NaTiSSe (P3m1)

NaTiSSe was derived from LiTiSSe (P3m1; itself made from LiTiS2 by substitution) by replacing Li by Na.

PBEsol: plane-wave DFT (Quantum ESPRESSO), gave the structure
MACE-MPA-0: machine-learned potential, relaxed for itself

Computing times, on virtual CPUs of a shared server
Method | k-points | One run
PBEsol (Quantum ESPRESSO) | 12×12×6 | 81 s on 4 CPUs
r2SCAN (VASP) | 12×12×6 | not given
MACE-MPA-0 | n/a | under 1 s on 1 CPU
One run is the wall time to compute the 4-atom cell from scratch, at fixed geometry with those k-points, plus any analysis of its bands, orbitals and charges, which differs between methods.

The density of states is a broadened average over interpolated bands, and can be 20% or more from the value at the Fermi level itself. The formation energy's elemental references include the S8 molecule. The Fermi velocity is from interpolated bands, which at times puts it 10 to 20% too low.

The crystal is trigonal (P3m1). Its primitive cell in extended XYZ format, in Å:
4
Lattice="3.532 0 0 -1.766 3.0588 0 0 0 7.0043" pbc="T T T"
Na 0 0 3.581
S 1.766 1.02 5.525
Ti 0 0 6.924
Se 0 2.039 1.48

Property | PBEsol | MACE-MPA-0
Formation energy (eV/atom) | −1.299 | −1.271
Volume per atom (Å³) | 18.92 | 19.92
Bulk modulus (GPa) | n/a | 53
Density of states at E_F (states/eV per atom) | 0.60 | n/a
Mean Fermi velocity (10⁵ m/s) | 3.1 | n/a

It has no band gap in PBEsol, and the states at the Fermi level are mainly Ti d. Local-orbital PBE in the program CP2K has no result, as it failed a test of convergence.

At 0 K, MACE-MPA-0 finds no imaginary vibration in a supercell of 16 atoms.